Computed properties of Mo3VS7Te (Pm)

The starting structure is that of MoS2 (P6_3/mmc), with 1/4 of the Mo replaced by V and 1/8 of the S replaced by Te in one ordered arrangement.

Method
The geometry is from r2SCAN+D3(BJ) (VASP, 500 eV cutoff) under symmetry constraints. Single-point runs followed with the hybrid HSE06+D3(BJ) (VASP). Values from rev-vdW-DF2 (Quantum ESPRESSO) follow a separate relaxation.

Computing times, on virtual CPUs of a shared Intel Xeon server
Method | k-points | One run
r2SCAN+D3(BJ) (VASP) | 6×10×3 | not given
r2SCAN+D3(BJ) (GPAW) | 6×10×3 | 4.6 min on 8 CPUs
rev-vdW-DF2 (Quantum ESPRESSO) | 6×10×3 | not given
HSE06+D3(BJ) (VASP) | 6×10×4 | not given
One run is the wall time to compute the 12-atom cell from scratch, at fixed geometry with those k-points, plus any analysis of its bands, orbitals and charges, which differs between methods. HSE06+D3(BJ) (VASP) takes its exact exchange from every second k-point along each axis.

The formation energy's elemental references include the S8 molecule. HSE06+D3(BJ) tends to make a metal's bands too wide and its moments too large, so a GGA is often nearer to measurement. The density of states is a broadened average over interpolated bands, and can be 20% or more from the value at the Fermi level itself.

Structure
data_Mo3VS7Te
_symmetry_space_group_name_H-M 'Pm'
_symmetry_Int_Tables_number 6
_cell_length_a 5.562
_cell_length_b 3.218
_cell_length_c 12.421
_cell_angle_alpha 90
_cell_angle_beta 90.23
_cell_angle_gamma 90
loop_
_atom_site_label
_atom_site_fract_x
_atom_site_fract_y
_atom_site_fract_z
S1 0.8386 0.5 0.6238
S2 0.169 0.5 0.3864
S3 0.842 0.5 0.8643
S4 0.1649 0.5 0.1379
S5 0.3261 0 0.6256
S6 0.6665 0 0.3816
S7 0.3271 0 0.8632
V1 0.1701 0.5 0.7439
Mo1 0.8386 0.5 0.2622
Mo2 0.3275 0 0.2617
Mo3 0.6655 0 0.7442
Te1 0.664 0 0.1052

Properties
Property | Method and value
Formation energy (eV/atom) | r2SCAN+D3(BJ) gives −0.944, rev-vdW-DF2 gives −0.919
Volume per atom (Å³) | r2SCAN+D3(BJ) gives 18.52, rev-vdW-DF2 gives 18.53
Density of states within 0.4 eV of E_F (states/eV per atom) | r2SCAN+D3(BJ) gives 0.34, HSE06+D3(BJ) gives 0.22, rev-vdW-DF2 gives 0.40

It has no band gap in r2SCAN+D3(BJ), and the states at the Fermi level are mainly Mo d and V d. It has none in HSE06+D3(BJ) either.